Relaxed structures: BaSrAgBi

In BaSrAgBi, every Bi atom was replaced by P, As or Sb. Each began in the structure of BaSrAgBi, and the atoms and the lattice relaxed within its symmetry.

BaSrAgBi (F-43m), relaxed in r2SCAN+rVV10 (VASP):
{"group": "F-43m", "cell": {"a": 8.183}, "sites": [["Ag", "4d", 0.25, 0.25, 0.75], ["Ba", "4a", 0, 0, 0], ["Bi", "4c", 0.25, 0.25, 0.25], ["Sr", "4b", 0, 0, 0.5]]}

BaSrAgP (F-43m), relaxed in PBEsol (VASP):
{"group": "F-43m", "cell": {"a": 7.628}, "sites": [["Ag", "4c", 0.25, 0.25, 0.25], ["Ba", "4a", 0, 0, 0], ["P", "4d", 0.25, 0.25, 0.75], ["Sr", "4b", 0, 0, 0.5]]}

BaSrAgP (F-43m), relaxed in r2SCAN (VASP):
{"group": "F-43m", "cell": {"a": 7.752}, "sites": [["Ag", "4c", 0.25, 0.25, 0.25], ["Ba", "4a", 0, 0, 0], ["P", "4d", 0.25, 0.25, 0.75], ["Sr", "4b", 0, 0, 0.5]]}

BaSrAgP (F-43m), relaxed in LDA (ABINIT):
{"group": "F-43m", "cell": {"a": 7.539}, "sites": [["Ag", "4c", 0.25, 0.25, 0.25], ["Ba", "4a", 0, 0, 0], ["P", "4d", 0.25, 0.25, 0.75], ["Sr", "4b", 0, 0, 0.5]]}

BaSrAgP (F-43m), relaxed in AM05 (SIESTA):
{"group": "F-43m", "cell": {"a": 7.684}, "sites": [["Ag", "4c", 0.25, 0.25, 0.25], ["Ba", "4a", 0, 0, 0], ["P", "4d", 0.25, 0.25, 0.75], ["Sr", "4b", 0, 0, 0.5]]}

BaSrAgAs (F-43m), relaxed in PBEsol (VASP):
{"group": "F-43m", "cell": {"a": 7.737}, "sites": [["Ag", "4c", 0.25, 0.25, 0.25], ["As", "4d", 0.25, 0.25, 0.75], ["Ba", "4a", 0, 0, 0], ["Sr", "4b", 0, 0, 0.5]]}

BaSrAgAs (F-43m), relaxed in r2SCAN (VASP):
{"group": "F-43m", "cell": {"a": 7.858}, "sites": [["Ag", "4c", 0.25, 0.25, 0.25], ["As", "4d", 0.25, 0.25, 0.75], ["Ba", "4a", 0, 0, 0], ["Sr", "4b", 0, 0, 0.5]]}

BaSrAgAs (F-43m), relaxed in LDA (ABINIT):
{"group": "F-43m", "cell": {"a": 7.639}, "sites": [["Ag", "4d", 0.25, 0.25, 0.75], ["As", "4c", 0.25, 0.25, 0.25], ["Ba", "4a", 0, 0, 0], ["Sr", "4b", 0, 0, 0.5]]}

BaSrAgAs (F-43m), relaxed in AM05 (SIESTA):
{"group": "F-43m", "cell": {"a": 7.794}, "sites": [["Ag", "4c", 0.25, 0.25, 0.25], ["As", "4d", 0.25, 0.25, 0.75], ["Ba", "4a", 0, 0, 0], ["Sr", "4b", 0, 0, 0.5]]}

BaSrAgSb (F-43m), relaxed in PBEsol (VASP):
{"group": "F-43m", "cell": {"a": 8.005}, "sites": [["Ag", "4c", 0.25, 0.25, 0.25], ["Ba", "4a", 0, 0, 0], ["Sb", "4d", 0.25, 0.25, 0.75], ["Sr", "4b", 0, 0, 0.5]]}

BaSrAgSb (F-43m), relaxed in LDA (ABINIT):
{"group": "F-43m", "cell": {"a": 7.9}, "sites": [["Ag", "4c", 0.25, 0.25, 0.25], ["Ba", "4a", 0, 0, 0], ["Sb", "4d", 0.25, 0.25, 0.75], ["Sr", "4b", 0, 0, 0.5]]}

BaSrAgSb (F-43m), relaxed in r2SCAN+rVV10 (VASP):
{"group": "F-43m", "cell": {"a": 8.092}, "sites": [["Ag", "4c", 0.25, 0.25, 0.25], ["Ba", "4a", 0, 0, 0], ["Sb", "4d", 0.25, 0.25, 0.75], ["Sr", "4b", 0, 0, 0.5]]}

BaSrAgSb (F-43m), relaxed in AM05 (SIESTA):
{"group": "F-43m", "cell": {"a": 8.063}, "sites": [["Ag", "4c", 0.25, 0.25, 0.25], ["Ba", "4a", 0, 0, 0], ["Sb", "4d", 0.25, 0.25, 0.75], ["Sr", "4b", 0, 0, 0.5]]}

BaSrAgSb (F-43m), held on the lattice of BaSrAgBi, relaxed in HSE06 (VASP):
{"group": "F-43m", "cell": {"a": 8.268}, "sites": [["Ag", "4c", 0.25, 0.25, 0.25], ["Ba", "4a", 0, 0, 0], ["Sb", "4d", 0.25, 0.25, 0.75], ["Sr", "4b", 0, 0, 0.5]]}

BaSrAgSb (F-43m), held on the lattice of BaSrAgBi, relaxed in PBEsol (VASP):
{"group": "F-43m", "cell": {"a": 8.098}, "sites": [["Ag", "4c", 0.25, 0.25, 0.25], ["Ba", "4a", 0, 0, 0], ["Sb", "4d", 0.25, 0.25, 0.75], ["Sr", "4b", 0, 0, 0.5]]}

BaSrAgSb (F-43m), held on the lattice of BaSrAgBi, relaxed in r2SCAN (VASP):
{"group": "F-43m", "cell": {"a": 8.232}, "sites": [["Ag", "4d", 0.25, 0.25, 0.75], ["Ba", "4a", 0, 0, 0], ["Sb", "4c", 0.25, 0.25, 0.25], ["Sr", "4b", 0, 0, 0.5]]}

BaSrAgSb (F-43m), held on the lattice of BaSrAgBi, relaxed in LDA (ABINIT):
{"group": "F-43m", "cell": {"a": 7.991}, "sites": [["Ag", "4d", 0.25, 0.25, 0.75], ["Ba", "4a", 0, 0, 0], ["Sb", "4c", 0.25, 0.25, 0.25], ["Sr", "4b", 0, 0, 0.5]]}

BaSrAgSb (F-43m), held on the lattice of BaSrAgBi, relaxed in AM05 (SIESTA):
{"group": "F-43m", "cell": {"a": 8.166}, "sites": [["Ag", "4c", 0.25, 0.25, 0.25], ["Ba", "4a", 0, 0, 0], ["Sb", "4d", 0.25, 0.25, 0.75], ["Sr", "4b", 0, 0, 0.5]]}
